Relaxed structures: Pb6S5Se

In Pb6S5Se, one S atom in 10 (site 3 of 3) was replaced by P, As or Sb. All runs used one cell of 24 atoms, in which the atoms and the lattice relaxed.

Pb6S5Se (Pmmm), relaxed in r2SCAN+rVV10:
{"group": "Pmmm", "cell": {"a": 4.223, "b": 5.979, "c": 12.676}, "sites": [["Pb", "1a", 0, 0, 0], ["Pb", "1h", 0.5, 0.5, 0.5], ["Pb", "2q", 0, 0, 0.3338], ["Pb", "2t", 0.5, 0.5, 0.1731], ["S", "1d", 0.5, 0, 0.5], ["S", "2r", 0, 0.5, 0.3361], ["S", "2s", 0.5, 0, 0.1679], ["Se", "1e", 0, 0.5, 0]]}

P substituting for S (site 3 of 3) in Pb6S5Se (Pmmm), 1 in 10, relaxed in r2SCAN:
{"group": "Fmmm", "cell": {"a": 8.423, "b": 11.995, "c": 25.507}, "sites": [["P", "4b", 0, 0, 0.5], ["Pb", "8d", 0.25, 0, 0.25], ["Pb", "8h", 0, 0.2441, 0.5], ["Pb", "16m", 0, 0.2484, 0.163], ["Pb", "16n", 0.2461, 0, 0.4194], ["S", "4a", 0, 0, 0], ["S", "8i", 0, 0, 0.1678], ["S", "8i", 0, 0, 0.3338], ["S", "16j", 0.25, 0.25, 0.082], ["Se", "8f", 0.25, 0.25, 0.25]]}

P substituting for S (site 3 of 3) in Pb6S5Se (Pmmm), 1 in 10, relaxed in PBEsol:
{"group": "Fmmm", "cell": {"a": 8.318, "b": 11.851, "c": 25.214}, "sites": [["P", "4b", 0, 0, 0.5], ["Pb", "8d", 0.25, 0, 0.25], ["Pb", "8h", 0, 0.2445, 0.5], ["Pb", "16m", 0, 0.2487, 0.163], ["Pb", "16n", 0.2465, 0, 0.4192], ["S", "4a", 0, 0, 0], ["S", "8i", 0, 0, 0.1675], ["S", "8i", 0, 0, 0.3337], ["S", "16j", 0.25, 0.25, 0.082], ["Se", "8f", 0.25, 0.25, 0.25]]}

P substituting for S (site 3 of 3) in Pb6S5Se (Pmmm), 1 in 10, relaxed in r2SCAN+rVV10:
{"group": "Fmmm", "cell": {"a": 8.373, "b": 11.927, "c": 25.371}, "sites": [["P", "4b", 0, 0, 0.5], ["Pb", "8d", 0.25, 0, 0.25], ["Pb", "8h", 0, 0.2443, 0.5], ["Pb", "16m", 0, 0.2485, 0.163], ["Pb", "16n", 0.2464, 0, 0.4193], ["S", "4a", 0, 0, 0], ["S", "8i", 0, 0, 0.1677], ["S", "8i", 0, 0, 0.3337], ["S", "16j", 0.25, 0.25, 0.082], ["Se", "8f", 0.25, 0.25, 0.25]]}

As substituting for S (site 3 of 3) in Pb6S5Se (Pmmm), 1 in 10, relaxed in r2SCAN:
{"group": "Fmmm", "cell": {"a": 8.448, "b": 12.02, "c": 25.553}, "sites": [["As", "4b", 0, 0, 0.5], ["Pb", "8d", 0.25, 0, 0.25], ["Pb", "8h", 0, 0.2483, 0.5], ["Pb", "16m", 0, 0.2495, 0.1632], ["Pb", "16n", 0.249, 0, 0.4179], ["S", "4a", 0, 0, 0], ["S", "8i", 0, 0, 0.1683], ["S", "8i", 0, 0, 0.3336], ["S", "16j", 0.25, 0.25, 0.0823], ["Se", "8f", 0.25, 0.25, 0.25]]}

As substituting for S (site 3 of 3) in Pb6S5Se (Pmmm), 1 in 10, relaxed in PBEsol:
{"group": "Fmmm", "cell": {"a": 8.339, "b": 11.877, "c": 25.27}, "sites": [["As", "4b", 0, 0, 0.5], ["Pb", "8d", 0.25, 0, 0.25], ["Pb", "8h", 0, 0.2488, 0.5], ["Pb", "16m", 0, 0.2498, 0.1631], ["Pb", "16n", 0.2497, 0, 0.4177], ["S", "4a", 0, 0, 0], ["S", "8i", 0, 0, 0.1682], ["S", "8i", 0, 0, 0.3335], ["S", "16j", 0.25, 0.25, 0.0822], ["Se", "8f", 0.25, 0.25, 0.25]]}

As substituting for S (site 3 of 3) in Pb6S5Se (Pmmm), 1 in 10, relaxed in r2SCAN+rVV10:
{"group": "Fmmm", "cell": {"a": 8.394, "b": 11.951, "c": 25.423}, "sites": [["As", "4b", 0, 0, 0.5], ["Pb", "8d", 0.25, 0, 0.25], ["Pb", "8h", 0, 0.2483, 0.5], ["Pb", "16m", 0, 0.2496, 0.1631], ["Pb", "16n", 0.2493, 0, 0.4179], ["S", "4a", 0, 0, 0], ["S", "8i", 0, 0, 0.1683], ["S", "8i", 0, 0, 0.3335], ["S", "16j", 0.25, 0.25, 0.0823], ["Se", "8f", 0.25, 0.25, 0.25]]}

Sb substituting for S (site 3 of 3) in Pb6S5Se (Pmmm), 1 in 10, spin-polarized, relaxed in r2SCAN:
{"group": "Fmmm", "cell": {"a": 8.535, "b": 12.017, "c": 25.737}, "sites": [["Pb", "8d", 0.25, 0, 0.25], ["Pb", "8h", 0, 0.2418, 0], ["Pb", "16m", 0, 0.2496, 0.3362], ["Pb", "16n", 0.2463, 0, 0.0863], ["S", "4a", 0, 0, 0], ["S", "8i", 0, 0, 0.1707], ["S", "8i", 0, 0, 0.3334], ["S", "16j", 0.25, 0.25, 0.0825], ["Sb", "4b", 0, 0, 0.5], ["Se", "8f", 0.25, 0.25, 0.25]]}

Sb substituting for S (site 3 of 3) in Pb6S5Se (Pmmm), 1 in 10, spin-polarized, relaxed in PBEsol:
{"group": "Fmmm", "cell": {"a": 8.421, "b": 11.89, "c": 25.413}, "sites": [["Pb", "8d", 0.25, 0, 0.25], ["Pb", "8h", 0, 0.242, 0], ["Pb", "16m", 0, 0.2491, 0.3365], ["Pb", "16n", 0.2447, 0, 0.0862], ["S", "4a", 0, 0, 0], ["S", "8i", 0, 0, 0.1705], ["S", "8i", 0, 0, 0.3333], ["S", "16j", 0.25, 0.25, 0.0825], ["Sb", "4b", 0, 0, 0.5], ["Se", "8f", 0.25, 0.25, 0.25]]}

Sb substituting for S (site 3 of 3) in Pb6S5Se (Pmmm), 1 in 10, spin-polarized, relaxed in r2SCAN+rVV10:
{"group": "Fmmm", "cell": {"a": 8.481, "b": 11.951, "c": 25.586}, "sites": [["Pb", "8d", 0.25, 0, 0.25], ["Pb", "8h", 0, 0.2421, 0], ["Pb", "16m", 0, 0.2494, 0.3363], ["Pb", "16n", 0.2457, 0, 0.0863], ["S", "4a", 0, 0, 0], ["S", "8i", 0, 0, 0.1707], ["S", "8i", 0, 0, 0.3334], ["S", "16j", 0.25, 0.25, 0.0825], ["Sb", "4b", 0, 0, 0.5], ["Se", "8f", 0.25, 0.25, 0.25]]}
